Crystal record: Al3PAsSb (C222)

This crystal was built from Ga3PAsSb (C222; itself made from GaSb by substitution) by replacing Ga by Al.

Structure relaxed by r2SCAN in our DFT code. Relaxed separately: the hybrid HSE06 (our DFT code).

Computing times, on virtual CPUs of a shared AMD EPYC server
Method | k-points | One run
r2SCAN (our DFT code) | 5×5×5 | 65 s on 1 CPU
mBJ (VASP) | 5×5×5 | not given
MN15-L (VASP) | 5×5×5 | not given
CAM-B3LYP (VASP) | 3×3×3 | not given
HSE06 (our DFT code) | 3×3×3 | 69 s on 1 CPU
One run is the wall time to compute the 12-atom cell from scratch, at fixed geometry with those k-points, plus any analysis of its bands, orbitals and charges, which differs between methods. Semilocal runs correct the energies, forces and stresses of HSE06 (our DFT code) for a coarse k-mesh, and a single run's time leaves them out.

Spin-orbit coupling is left out of the properties listed below, though the crystal holds Sb. The formation energy's elemental references include orthorhombic P. For the thermal conductivity, force constants were fitted to randomly displaced supercells, with k-meshes of their own, for the phonons' Boltzmann equation with three-phonon, four-phonon and isotope scattering. The crystal is perfect, ordered and at its 0 K volume, and conduction and scattering by electrons are left out. With r2SCAN or PBEsol, half of about 90 measured crystals came within a fifth and nine in ten within a factor of 2, not counting the softest and most anharmonic, for which no value is given. A random alloy can conduct several times less than an ordered one, and tens of times less if its masses differ widely. A learned potential lacks long-range dipole forces, and is typically 10 to 25% from DFT. The HSE06 k-mesh is coarse, which can put its gap about 0.1 eV off.

The crystal is orthorhombic (C222). Its primitive cell in extended XYZ format, in Å:
12
Lattice="2.8879 -8.6551 0 2.8879 8.6551 0 0 0 5.7762" pbc="T T T"
P 2.888 0 0
P 0 0 2.888
Al 1.444 4.328 4.174
Al 4.278 1.307 4.303
Al 4.278 -1.307 1.473
Al 1.497 -1.307 4.303
Al 1.444 -4.328 1.602
Al 1.497 1.307 1.473
As 2.888 -2.788 2.888
As 2.888 2.788 2.888
Sb 2.888 -5.805 0
Sb 2.888 5.805 0

Method | Band gap (eV) | Formation energy (eV/atom) | Volume per atom (Å³) | Mean lattice thermal conductivity at 300 K (W/(m K))
r2SCAN | 1.24 | −0.499 | 24.06 | 33.4
HSE06 | 1.52 | −0.500 | 24.03 | n/a

In r2SCAN the gap is direct; the valence edge is mainly Sb p and As p. CAM-B3LYP typically makes a semiconductor's gap 2.5 eV too wide. The hybrid CAM-B3LYP in the program VASP disagrees on the band gap, giving 4.14 eV. PBEsol in our DFT code disagrees on the formation energy, giving −0.335 eV/atom.

At 0 K, r2SCAN finds no imaginary vibration at the zone centre.